Relaxed structures: Li2BeSiO4

Biaxial strain was applied to Li2BeSiO4 in the (001) plane. Positive strain is tensile. Indices refer to the conventional cell of the ordered crystal (C2221). The atoms and the rest of the lattice relaxed, so that the only stress is the imposed one.

Li2BeSiO4 (C2221), -0.5% biaxial strain in the (001) plane, relaxed in PBEsol (VASP):
{"group": "C222_1", "cell": {"a": 6.825, "b": 6.886, "c": 6.141}, "sites": [["Be", "4a", 0.1807, 0.5, 0.5], ["Li", "4a", 0.1835, 0.5, 0], ["Li", "4b", 0, 0.1981, 0.75], ["O", "8c", 0.0305, 0.3136, 0.4673], ["O", "8c", 0.1882, 0.0325, 0.2191], ["Si", "4b", 0, 0.1799, 0.25]]}

Li2BeSiO4 (C2221), -1% biaxial strain in the (001) plane, relaxed in PBEsol (VASP):
{"group": "C222_1", "cell": {"a": 6.791, "b": 6.852, "c": 6.167}, "sites": [["Be", "4a", 0.1804, 0.5, 0.5], ["Li", "4a", 0.1847, 0.5, 0], ["Li", "4b", 0, 0.1996, 0.75], ["O", "8c", 0.03, 0.3129, 0.4672], ["O", "8c", 0.1891, 0.0318, 0.2191], ["Si", "4b", 0, 0.1796, 0.25]]}

Li2BeSiO4 (C2221), -1.5% biaxial strain in the (001) plane, relaxed in PBEsol (VASP):
{"group": "C222_1", "cell": {"a": 6.756, "b": 6.817, "c": 6.193}, "sites": [["Be", "4a", 0.1802, 0.5, 0.5], ["Li", "4a", 0.1858, 0.5, 0], ["Li", "4b", 0, 0.2013, 0.75], ["O", "8c", 0.0296, 0.3123, 0.467], ["O", "8c", 0.1901, 0.031, 0.219], ["Si", "4b", 0, 0.1794, 0.25]]}

Li2BeSiO4 (C2221), -1.5% biaxial strain in the (001) plane, other dimensions held, relaxed in PBEsol (VASP):
{"group": "C222_1", "cell": {"a": 6.756, "b": 6.817, "c": 6.115}, "sites": [["Be", "4a", 0.1797, 0.5, 0.5], ["Li", "4a", 0.1845, 0.5, 0], ["Li", "4b", 0, 0.1994, 0.75], ["O", "8c", 0.0292, 0.3126, 0.4685], ["O", "8c", 0.1897, 0.0303, 0.22], ["Si", "4b", 0, 0.1788, 0.25]]}
